Al3PAs2 (P-3m1)

This crystal was built from In3PAs2 (P-3m1; itself made from InAs by substitution) by replacing In by Al.

How was it computed?
VASP relaxed the cell in r2SCAN, with PBE PAW potentials (Al, P, As), a 450 eV cutoff, Gaussian smearing of 0.1 eV. A copy was also relaxed with the hybrid HSE06 (VASP) and PBEsol (VASP).

Computing times, on virtual CPUs of a shared AMD EPYC server
Method | k-points | One run
r2SCAN (VASP) | 12×12×4 | not given
r2SCAN (GPAW) | 12×12×4 | 2 min on 2 CPUs
PBEsol (VASP) | 12×12×4 | not given
r2SCAN+D3(BJ) (GPAW) | 12×12×4 | 3.7 min on 2 CPUs
rMS-RPBEl (VASP) | 12×12×4 | not given
HSE06 (VASP) | 10×10×4 | not given
RPA@r2SCAN (VASP) | n/a | not given
One run is the wall time to compute the 6-atom cell from scratch, at fixed geometry with those k-points, plus any analysis of its bands, orbitals and charges, which differs between methods. HSE06 (VASP) takes its exact exchange from every second k-point along each axis. The RPA's time for a cell covers about twenty starts of its program, on the primitive cell and several k-meshes, which count as one run.

The formation energy's elemental references include orthorhombic P. HSE06 tends to make a metal's bands too wide and its moments too large, so a GGA is often nearer to measurement. The density of states is a broadened average over interpolated bands, and can be 20% or more from the value at the Fermi level itself.

What does the calculation predict?
Formation energy (eV/atom): r2SCAN gives −0.300, HSE06 gives −0.309, PBEsol gives −0.275
Volume per atom (Å³): r2SCAN gives 17.44, HSE06 gives 17.32, PBEsol gives 17.38
Bulk modulus (GPa): r2SCAN gives 97, PBEsol gives 95
Density of states at E_F (states/eV per atom): r2SCAN gives 0.32, HSE06 gives 0.25, PBEsol gives 0.36
Shear modulus (GPa): r2SCAN gives 48
Debye temperature from elasticity (K): r2SCAN gives 435

It has no band gap in r2SCAN. It has none in HSE06 either. Local-orbital vdW-DF in the program SIESTA disagrees on the volume per atom, giving 18.96 Å³.

What is known of its stability?
At 0 K, PBEsol finds no imaginary vibration at the zone centre. The RPA's numerical error is about 5 meV per atom in a crystal with a clear gap and 15 in one without, or at times three times that, so it doesn't resolve smaller differences. In RPA@r2SCAN (VASP), at the r2SCAN geometry, this crystal's formation energy from the elements is −0.353 eV/atom.

Where are the atoms?
The crystal is trigonal (P-3m1). Its primitive cell in POSCAR format:
Al3PAs2
1.0
3.6529 0 0
-1.8265 3.1635 0
0 0 9.0569
P As Al
1 2 3
Direct
0 0 0
0.6667 0.3333 0.3305
0.3333 0.6667 0.6695
0.3333 0.6667 0.1562
0 0 0.5
0.6667 0.3333 0.8438